Relaxed structures: CsPbI3

Films of CsPbI3 were cut with (001) or (010) faces. Each has the bulk's composition, and bare surfaces. The in-plane lattice was held at the bulk's, and all atoms relaxed.

The (001) surface of CsPbI3 (Pnma), 8.8 Å film, relaxed in HSE06:
10
Lattice="10.8217 0 0 0 4.8604 0 0 0 20.6009" pbc="T T F"
I 7.447 1.215 6.519
Cs 4.737 3.645 7.526
I 0.36 3.645 8.269
Pb 9.147 1.215 9.055
I 3.503 1.215 10.248
I 7.318 3.645 10.353
Pb 1.675 3.645 11.546
I 10.462 1.215 12.332
Cs 6.085 1.215 13.075
I 3.375 3.645 14.082

The (001) surface of CsPbI3 (Pnma), 8.8 Å film, relaxed in PBEsol:
10
Lattice="10.4232 0 0 0 4.761 0 0 0 20.6009" pbc="T T F"
I 7.125 1.19 6.544
Cs 4.459 3.571 7.523
I 0.428 3.571 8.304
Pb 8.794 1.19 9.085
I 3.454 1.19 10.284
I 6.969 3.571 10.317
Pb 1.629 3.571 11.516
I 9.996 1.19 12.297
Cs 5.964 1.19 13.078
I 3.299 3.571 14.057

The (001) surface of CsPbI3 (Pnma), 8.8 Å film, relaxed in r2SCAN:
10
Lattice="10.6749 0 0 0 4.8481 0 0 0 20.6009" pbc="T T F"
I 7.324 1.212 6.504
Cs 4.568 3.636 7.493
I 0.398 3.636 8.242
Pb 9.015 1.212 9.043
I 3.498 1.212 10.284
I 7.176 3.636 10.317
Pb 1.66 3.636 11.558
I 10.277 1.212 12.359
Cs 6.107 1.212 13.108
I 3.351 3.636 14.097

The (010) surface of CsPbI3 (Pnma), 9.5 Å film, relaxed in HSE06:
40
Lattice="18.0711 0 0 0 10.8217 0 0 0 20.1417" pbc="T T F"
I 3.592 2.33 6.172
I 5.443 7.741 6.172
I 9.342 3.669 6.435
I 15.88 5.029 6.374
I 17.764 9.08 6.435
I 11.227 10.44 6.374
Cs 14.909 0.812 6.754
Pb 0.977 3.686 6.762
Cs 12.198 6.223 6.754
Pb 8.059 9.097 6.762
Cs 5.965 4.551 8.278
Cs 3.07 9.962 8.278
Pb 10.273 1.729 8.548
Pb 16.834 7.14 8.548
I 7.053 0.338 8.7
I 1.982 5.749 8.7
I 0.01 1.843 8.968
I 9.025 7.253 8.968
I 12.959 3.137 9.075
I 14.148 8.548 9.075
I 3.924 2.274 11.067
I 5.112 7.685 11.067
I 9.046 3.568 11.173
I 18.061 8.979 11.173
I 16.089 5.073 11.442
I 11.018 10.483 11.442
Pb 1.237 3.682 11.593
Pb 7.798 9.093 11.593
Cs 15.001 0.859 11.864
Cs 12.106 6.27 11.864
Pb 10.013 1.725 13.38
Cs 5.873 4.598 13.388
Pb 17.094 7.136 13.38
Cs 3.162 10.009 13.388
I 0.307 1.742 13.707
I 8.729 7.153 13.707
I 6.844 0.381 13.768
I 2.191 5.792 13.768
I 12.628 3.081 13.97
I 14.479 8.492 13.97

The (010) surface of CsPbI3 (Pnma), 9.5 Å film, relaxed in r2SCAN:
40
Lattice="18.009 0 0 0 10.6749 0 0 0 20.1417" pbc="T T F"
I 3.614 2.254 6.22
I 5.39 7.592 6.22
I 9.277 3.624 6.432
I 15.805 4.92 6.378
I 17.737 8.962 6.432
I 11.209 10.257 6.378
Cs 14.873 0.866 6.717
Cs 12.141 6.203 6.717
Pb 1.003 3.634 6.771
Pb 8.001 8.972 6.771
Cs 5.959 4.458 8.387
Cs 3.045 9.795 8.387
Pb 10.228 1.697 8.557
Pb 16.785 7.034 8.557
I 6.991 0.359 8.725
I 2.014 5.696 8.725
I 17.995 1.808 8.985
I 9.019 7.145 8.985
I 12.901 3.146 9.092
I 14.113 8.483 9.092
I 3.896 2.192 11.05
I 5.109 7.529 11.05
I 8.99 3.53 11.156
I 0.014 8.867 11.156
I 15.996 4.979 11.417
I 11.018 10.316 11.417
Pb 1.224 3.641 11.585
Pb 7.781 8.978 11.585
Cs 14.964 0.879 11.755
Cs 12.05 6.217 11.755
Pb 10.008 1.703 13.371
Cs 5.869 4.472 13.425
Pb 17.006 7.041 13.371
Cs 3.136 9.809 13.425
I 0.272 1.713 13.71
I 8.732 7.051 13.71
I 6.8 0.418 13.764
I 2.204 5.755 13.764
I 12.619 3.083 13.922
I 14.395 8.421 13.922
